Relaxed structures: IrCu

In IrCu, a fraction x of the Cu atoms was replaced by Pd. Every composition used one cell of 8 atoms with 4 of these sites, and the atoms and the lattice relaxed.

IrCu (Fddd), relaxed in r2SCAN (our DFT code):
{"group": "Fddd", "origin": 2, "cell": {"a": 5.288, "b": 5.29, "c": 7.425}, "sites": [["Cu", "8a", 0.125, 0.125, 0.125], ["Ir", "8b", 0.125, 0.125, 0.625]]}

IrCu (Fddd), relaxed in PBEsol (our DFT code):
{"group": "Fddd", "origin": 2, "cell": {"a": 5.265, "b": 5.267, "c": 7.398}, "sites": [["Cu", "8a", 0.125, 0.125, 0.125], ["Ir", "8b", 0.125, 0.125, 0.625]]}

IrCu (Fddd), relaxed in r2SCAN+SOC (our DFT code):
{"group": "Fddd", "origin": 2, "cell": {"a": 5.295, "b": 5.3, "c": 7.415}, "sites": [["Cu", "8a", 0.125, 0.125, 0.125], ["Ir", "8b", 0.125, 0.125, 0.625]]}

IrCu (Fddd), relaxed in LDA (SIESTA):
{"group": "Fddd", "origin": 2, "cell": {"a": 5.216, "b": 5.217, "c": 7.345}, "sites": [["Cu", "8a", 0.125, 0.125, 0.125], ["Ir", "8b", 0.125, 0.125, 0.625]]}

Ir4Cu3Pd (C222), relaxed in PBEsol (our DFT code):
{"group": "C222", "cell": {"a": 5.325, "b": 7.435, "c": 5.329}, "sites": [["Cu", "2b", 0, 0.5, 0], ["Cu", "4k", 0.25, 0.25, 0.248], ["Ir", "2a", 0, 0, 0], ["Ir", "2c", 0, 0.5, 0.5], ["Ir", "4k", 0.25, 0.25, 0.7561], ["Pd", "2d", 0, 0, 0.5]]}

Ir4Cu3Pd (C222), relaxed in HSE06 (our DFT code):
{"group": "C222", "cell": {"a": 5.355, "b": 7.429, "c": 5.358}, "sites": [["Cu", "2b", 0, 0.5, 0], ["Cu", "4k", 0.25, 0.25, 0.2465], ["Ir", "2a", 0, 0, 0], ["Ir", "2c", 0, 0.5, 0.5], ["Ir", "4k", 0.25, 0.25, 0.7535], ["Pd", "2d", 0, 0, 0.5]]}

Ir2CuPd (F222), relaxed in r2SCAN (our DFT code):
{"group": "F222", "cell": {"a": 5.395, "b": 5.403, "c": 7.522}, "sites": [["Cu", "4d", 0.25, 0.25, 0.75], ["Ir", "4a", 0, 0, 0], ["Ir", "4c", 0.25, 0.25, 0.25], ["Pd", "4b", 0, 0, 0.5]]}

Ir2CuPd (F222), relaxed in PBEsol (our DFT code):
{"group": "F222", "cell": {"a": 5.365, "b": 5.372, "c": 7.499}, "sites": [["Cu", "4d", 0.25, 0.25, 0.75], ["Ir", "4a", 0, 0, 0], ["Ir", "4c", 0.25, 0.25, 0.25], ["Pd", "4b", 0, 0, 0.5]]}

Ir2CuPd (F222), relaxed in r2SCAN+SOC (our DFT code):
{"group": "F222", "cell": {"a": 5.4, "b": 5.405, "c": 7.527}, "sites": [["Cu", "4d", 0.25, 0.25, 0.75], ["Ir", "4a", 0, 0, 0], ["Ir", "4c", 0.25, 0.25, 0.25], ["Pd", "4b", 0, 0, 0.5]]}

Ir2CuPd (F222), relaxed in HSE06 (our DFT code):
{"group": "F222", "cell": {"a": 5.379, "b": 5.392, "c": 7.506}, "sites": [["Cu", "4d", 0.25, 0.25, 0.75], ["Ir", "4a", 0, 0, 0], ["Ir", "4c", 0.25, 0.25, 0.25], ["Pd", "4b", 0, 0, 0.5]]}

Ir2CuPd (F222), relaxed in LDA (SIESTA):
{"group": "F222", "cell": {"a": 5.316, "b": 5.322, "c": 7.444}, "sites": [["Cu", "4d", 0.25, 0.25, 0.75], ["Ir", "4a", 0, 0, 0], ["Ir", "4c", 0.25, 0.25, 0.25], ["Pd", "4b", 0, 0, 0.5]]}

Ir4CuPd3 (C222), relaxed in PBEsol (our DFT code):
{"group": "C222", "cell": {"a": 5.397, "b": 7.585, "c": 5.416}, "sites": [["Cu", "2b", 0, 0.5, 0], ["Ir", "2a", 0, 0, 0], ["Ir", "2c", 0, 0.5, 0.5], ["Ir", "4k", 0.25, 0.25, 0.7518], ["Pd", "2d", 0, 0, 0.5], ["Pd", "4k", 0.25, 0.25, 0.2452]]}

Ir4CuPd3 (C222), relaxed in HSE06 (our DFT code):
{"group": "C222", "cell": {"a": 5.407, "b": 7.609, "c": 5.413}, "sites": [["Cu", "2b", 0, 0.5, 0], ["Ir", "2a", 0, 0, 0], ["Ir", "2c", 0, 0.5, 0.5], ["Ir", "4k", 0.25, 0.25, 0.7504], ["Pd", "2d", 0, 0, 0.5], ["Pd", "4k", 0.25, 0.25, 0.2446]]}

IrPd (Fddd), relaxed in r2SCAN (our DFT code):
{"group": "Fddd", "origin": 2, "cell": {"a": 5.469, "b": 5.472, "c": 7.703}, "sites": [["Ir", "8b", 0.125, 0.125, 0.625], ["Pd", "8a", 0.125, 0.125, 0.125]]}

IrPd (Fddd), relaxed in PBEsol (our DFT code):
{"group": "Fddd", "origin": 2, "cell": {"a": 5.436, "b": 5.438, "c": 7.672}, "sites": [["Ir", "8b", 0.125, 0.125, 0.625], ["Pd", "8a", 0.125, 0.125, 0.125]]}

IrPd (Fddd), relaxed in mBEEF (VASP):
{"group": "Fddd", "origin": 2, "cell": {"a": 5.401, "b": 5.403, "c": 7.633}, "sites": [["Ir", "8b", 0.125, 0.125, 0.625], ["Pd", "8a", 0.125, 0.125, 0.125]]}

IrPd (Fddd), relaxed in r2SCAN+SOC (our DFT code):
{"group": "Fddd", "origin": 2, "cell": {"a": 5.472, "b": 5.475, "c": 7.715}, "sites": [["Ir", "8b", 0.125, 0.125, 0.625], ["Pd", "8a", 0.125, 0.125, 0.125]]}

IrPd (Fddd), relaxed in HSE06 (our DFT code):
{"group": "Fddd", "origin": 2, "cell": {"a": 5.423, "b": 5.435, "c": 7.711}, "sites": [["Ir", "8a", 0.125, 0.125, 0.125], ["Pd", "8b", 0.125, 0.125, 0.625]]}

IrPd (started in Fddd), relaxed in LDA (SIESTA):
{"group": "I4_1/amd", "origin": 2, "cell": {"a": 3.805, "c": 7.619}, "sites": [["Ir", "4a", 0, 0.25, 0.875], ["Pd", "4b", 0, 0.25, 0.375]]}
